Relaxed structures: Ga3AlAs2Bi2

Biaxial strain was applied to Ga3AlAs2Bi2 in the (001) plane. Positive strain is tensile. Indices refer to the conventional cell of the ordered crystal (Pm). On the hexagonal axes of the simpler crystal in which Al and Ga aren't told apart, (001) is of the type {0001}. The atoms and the rest of the lattice relaxed, so that the only stress is the imposed one.

Ga3AlAs2Bi2 (Pm), -2% biaxial strain in the (001) plane, relaxed in PBE (GPAW):
{"group": "Pm", "cell": {"a": 7.302, "b": 4.215, "c": 7.571, "beta": 108.78}, "sites": [["Al", "1b", 0.9925, 0.5, 0.4778], ["As", "1a", 0.1239, 0, 0.3747], ["As", "1b", 0.6258, 0.5, 0.3744], ["Bi", "1a", 0.6239, 0, 0.8713], ["Bi", "1b", 0.1221, 0.5, 0.867], ["Ga", "1a", 0.0095, 0, 0.0254], ["Ga", "1a", 0.495, 0, 0.4835], ["Ga", "1b", 0.5073, 0.5, 0.0259]]}

Ga3AlAs2Bi2 (Pm), -1% biaxial strain in the (001) plane, relaxed in PBE (GPAW):
{"group": "Pm", "cell": {"a": 7.377, "b": 4.258, "c": 7.538, "beta": 109.05}, "sites": [["Al", "1b", 0.9921, 0.5, 0.4769], ["As", "1a", 0.1241, 0, 0.3757], ["As", "1b", 0.6261, 0.5, 0.3752], ["Bi", "1a", 0.6245, 0, 0.8727], ["Bi", "1b", 0.1226, 0.5, 0.8685], ["Ga", "1a", 0.0091, 0, 0.024], ["Ga", "1a", 0.4948, 0, 0.4827], ["Ga", "1b", 0.5068, 0.5, 0.0243]]}

Ga3AlAs2Bi2 (Pm), +1% biaxial strain in the (001) plane, relaxed in PBE (GPAW):
{"group": "Pm", "cell": {"a": 7.478, "b": 4.344, "c": 7.526, "beta": 109.62}, "sites": [["Al", "1b", 0.4754, 0.5, 0.9915], ["As", "1a", 0.3773, 0, 0.1243], ["As", "1b", 0.3767, 0.5, 0.6268], ["Bi", "1a", 0.8756, 0, 0.6254], ["Bi", "1b", 0.8713, 0.5, 0.1235], ["Ga", "1a", 0.0211, 0, 0.0082], ["Ga", "1a", 0.4814, 0, 0.4944], ["Ga", "1b", 0.0212, 0.5, 0.5058]]}

Ga3AlAs2Bi2 (Pm), +2% biaxial strain in the (001) plane, relaxed in PBE (GPAW):
{"group": "Pm", "cell": {"a": 7.453, "b": 4.387, "c": 7.601, "beta": 109.88}, "sites": [["Al", "1b", 0.4746, 0.5, 0.9911], ["As", "1a", 0.378, 0, 0.1244], ["As", "1b", 0.3773, 0.5, 0.6271], ["Bi", "1a", 0.877, 0, 0.626], ["Bi", "1b", 0.8724, 0.5, 0.1239], ["Ga", "1a", 0.0198, 0, 0.0079], ["Ga", "1a", 0.481, 0, 0.4943], ["Ga", "1b", 0.0198, 0.5, 0.5053]]}

Ga3AlAs2Bi2 (Pm), +2% biaxial strain in the (001) plane, other dimensions held, relaxed in PBE (GPAW):
{"group": "Pm", "cell": {"a": 7.523, "b": 4.387, "c": 7.601, "beta": 109.7}, "sites": [["Al", "1b", 0.4755, 0.5, 0.9914], ["As", "1a", 0.3769, 0, 0.1239], ["As", "1b", 0.3763, 0.5, 0.6269], ["Bi", "1a", 0.8763, 0, 0.6257], ["Bi", "1b", 0.8721, 0.5, 0.1238], ["Ga", "1a", 0.0207, 0, 0.008], ["Ga", "1a", 0.4814, 0, 0.4945], ["Ga", "1b", 0.0207, 0.5, 0.5057]]}
